Trigonal Be3HgTe3S from first principles

Be3HgTe3S was built from HgSe (F-43m) by replacing 75% of the Hg by Be in an ordered pattern, then replacing Se by Te, then replacing 25% of the Te by S in an ordered pattern.

Our DFT code relaxed the cell in HSE06, with our DFT code's soft PAW datasets, plane waves to 420 eV, Gaussian smearing of 0.02 eV. A copy was also relaxed with r2SCAN (our DFT code) and the machine-learned potential MACE-MPA-0.

Computing times, on virtual CPUs of a shared AMD EPYC server
Method | k-points | One run
HSE06 (our DFT code) | 5×5×5 | 1.8 min on 2 CPUs
r2SCAN (our DFT code) | 5×5×5 | 41 s on 1 CPU
DD-r2SCANH (VASP) | 3×3×3 | not given
MACE-MPA-0 | n/a | under 1 s on 1 CPU
One run is the wall time to compute the 8-atom cell from scratch, at fixed geometry with those k-points, plus any analysis of its bands, orbitals and charges, which differs between methods. One run of DD-r2SCANH (VASP) leaves out the run for its permittivity.

Spin-orbit coupling is left out of the properties listed below, though the crystal holds Hg and Te. The formation energy's elemental references include the S8 molecule.

data_Be3HgTe3S
_symmetry_space_group_name_H-M 'R3m'
_symmetry_Int_Tables_number 160
_cell_length_a 8.031
_cell_length_b 8.031
_cell_length_c 9.906
_cell_angle_alpha 90
_cell_angle_beta 90
_cell_angle_gamma 120
loop_
_atom_site_label
_atom_site_fract_x
_atom_site_fract_y
_atom_site_fract_z
S1 0 0 0.2267
Te1 0.5132 0.0265 0.258
Be1 0.3084 0.1542 0.1715
Hg1 0 0 0.4848

Property | Method and value
Band gap (eV) | HSE06 gives 1.69, r2SCAN gives 1.24
Formation energy (eV/atom) | HSE06 gives −0.443, r2SCAN gives −0.420, MACE-MPA-0 gives −0.341
Volume per atom (Å³) | HSE06 gives 23.05, r2SCAN gives 23.31, MACE-MPA-0 gives 23.58
Bulk modulus (GPa) | HSE06 gives 60, r2SCAN gives 58, MACE-MPA-0 gives 60
Harmonic-mean electron mass (m_e) | HSE06 gives 0.173
Harmonic-mean hole mass (m_e) | HSE06 gives 0.30, r2SCAN gives 0.30

In HSE06 the gap is direct in this ordered cell.

At 0 K, PBEsol in our DFT code finds no imaginary vibration at the zone centre. Its HSE06 energy of mixing from Be3HgTe4 and Be3HgS4 in the P-43m structure is +55 meV/atom.